Relaxed structures: SrCaAg2

In SrCaAg2, one Sr atom in 8 was replaced by K, Sc or Y. All runs used one cell of 32 atoms, in which the atoms and the lattice relaxed.

SrCaAg2 (P4/mmm), relaxed in PBEsol:
{"group": "P4/mmm", "cell": {"a": 3.754, "c": 7.442}, "sites": [["Ag", "2h", 0.5, 0.5, 0.2788], ["Ca", "1b", 0, 0, 0.5], ["Sr", "1a", 0, 0, 0]]}

SrCaAg2 (P4/mmm), relaxed in HSE06:
{"group": "P4/mmm", "cell": {"a": 3.869, "c": 7.662}, "sites": [["Ag", "2h", 0.5, 0.5, 0.279], ["Ca", "1b", 0, 0, 0.5], ["Sr", "1a", 0, 0, 0]]}

K substituting for Sr in SrCaAg2 (P4/mmm), 1 in 8, relaxed in r2SCAN:
{"group": "I4/mmm", "cell": {"a": 10.804, "c": 15.085}, "sites": [["Ag", "16n", 0, 0.2496, 0.3602], ["Ag", "16n", 0, 0.2582, 0.1446], ["Ca", "4d", 0, 0.5, 0.25], ["Ca", "4e", 0, 0, 0.248], ["Ca", "8f", 0.25, 0.25, 0.25], ["K", "2a", 0, 0, 0], ["Sr", "2b", 0, 0, 0.5], ["Sr", "4c", 0, 0.5, 0], ["Sr", "8h", 0.247, 0.247, 0]]}

K substituting for Sr in SrCaAg2 (P4/mmm), 1 in 8, relaxed in PBEsol:
{"group": "I4/mmm", "cell": {"a": 10.656, "c": 14.883}, "sites": [["Ag", "16n", 0, 0.2495, 0.3605], ["Ag", "16n", 0, 0.2582, 0.144], ["Ca", "4d", 0, 0.5, 0.25], ["Ca", "4e", 0, 0, 0.2478], ["Ca", "8f", 0.25, 0.25, 0.25], ["K", "2a", 0, 0, 0], ["Sr", "2b", 0, 0, 0.5], ["Sr", "4c", 0, 0.5, 0], ["Sr", "8h", 0.2471, 0.2471, 0]]}

K substituting for Sr in SrCaAg2 (P4/mmm), 1 in 8, relaxed in HSE06:
{"group": "I4/mmm", "cell": {"a": 10.983, "c": 15.356}, "sites": [["Ag", "16n", 0, 0.25, 0.3605], ["Ag", "16n", 0, 0.2585, 0.1442], ["Ca", "4d", 0, 0.5, 0.25], ["Ca", "4e", 0, 0, 0.2479], ["Ca", "8f", 0.25, 0.25, 0.25], ["K", "2a", 0, 0, 0], ["Sr", "2b", 0, 0, 0.5], ["Sr", "4c", 0, 0.5, 0], ["Sr", "8h", 0.2469, 0.2469, 0]]}

Sc substituting for Sr in SrCaAg2 (P4/mmm), 1 in 8, relaxed in r2SCAN:
{"group": "I4/mmm", "cell": {"a": 10.649, "c": 15.006}, "sites": [["Ag", "16n", 0, 0.2267, 0.1265], ["Ag", "16n", 0, 0.2488, 0.3621], ["Ca", "4d", 0, 0.5, 0.25], ["Ca", "4e", 0, 0, 0.2496], ["Ca", "8f", 0.25, 0.25, 0.25], ["Sc", "2a", 0, 0, 0], ["Sr", "2b", 0, 0, 0.5], ["Sr", "4c", 0, 0.5, 0], ["Sr", "8h", 0.2481, 0.2481, 0]]}

Sc substituting for Sr in SrCaAg2 (P4/mmm), 1 in 8, relaxed in PBEsol:
{"group": "I4/mmm", "cell": {"a": 10.506, "c": 14.815}, "sites": [["Ag", "16n", 0, 0.2259, 0.126], ["Ag", "16n", 0, 0.2491, 0.3626], ["Ca", "4d", 0, 0.5, 0.25], ["Ca", "4e", 0, 0, 0.2508], ["Ca", "8f", 0.25, 0.25, 0.25], ["Sc", "2a", 0, 0, 0], ["Sr", "2b", 0, 0, 0.5], ["Sr", "4c", 0, 0.5, 0], ["Sr", "8h", 0.2489, 0.2489, 0]]}

Sc substituting for Sr in SrCaAg2 (P4/mmm), 1 in 8, relaxed in HSE06:
{"group": "I4/mmm", "cell": {"a": 10.81, "c": 15.254}, "sites": [["Ag", "16n", 0, 0.2245, 0.1248], ["Ag", "16n", 0, 0.2488, 0.3632], ["Ca", "4d", 0, 0.5, 0.25], ["Ca", "4e", 0, 0, 0.25], ["Ca", "8f", 0.25, 0.25, 0.25], ["Sc", "2a", 0, 0, 0], ["Sr", "2b", 0, 0, 0.5], ["Sr", "4c", 0, 0.5, 0], ["Sr", "8h", 0.2477, 0.2477, 0]]}

Y substituting for Sr in SrCaAg2 (P4/mmm), 1 in 8, relaxed in r2SCAN:
{"group": "I4/mmm", "cell": {"a": 10.69, "c": 15.028}, "sites": [["Ag", "16n", 0, 0.2354, 0.1313], ["Ag", "16n", 0, 0.2494, 0.3613], ["Ca", "4d", 0, 0.5, 0.25], ["Ca", "4e", 0, 0, 0.2494], ["Ca", "8f", 0.25, 0.25, 0.25], ["Sr", "2b", 0, 0, 0.5], ["Sr", "4c", 0, 0.5, 0], ["Sr", "8h", 0.2489, 0.2489, 0], ["Y", "2a", 0, 0, 0]]}

Y substituting for Sr in SrCaAg2 (P4/mmm), 1 in 8, relaxed in PBEsol:
{"group": "I4/mmm", "cell": {"a": 10.544, "c": 14.834}, "sites": [["Ag", "16n", 0, 0.235, 0.1309], ["Ag", "16n", 0, 0.2496, 0.3617], ["Ca", "4d", 0, 0.5, 0.25], ["Ca", "4e", 0, 0, 0.2502], ["Ca", "8f", 0.25, 0.25, 0.25], ["Sr", "2b", 0, 0, 0.5], ["Sr", "4c", 0, 0.5, 0], ["Sr", "8h", 0.2493, 0.2493, 0], ["Y", "2a", 0, 0, 0]]}

Y substituting for Sr in SrCaAg2 (P4/mmm), 1 in 8, relaxed in HSE06:
{"group": "I4/mmm", "cell": {"a": 10.855, "c": 15.255}, "sites": [["Ag", "16n", 0, 0.2338, 0.1299], ["Ag", "16n", 0, 0.2493, 0.3623], ["Ca", "4d", 0, 0.5, 0.25], ["Ca", "4e", 0, 0, 0.2495], ["Ca", "8f", 0.25, 0.25, 0.25], ["Sr", "2b", 0, 0, 0.5], ["Sr", "4c", 0, 0.5, 0], ["Sr", "8h", 0.2485, 0.2485, 0], ["Y", "2a", 0, 0, 0]]}
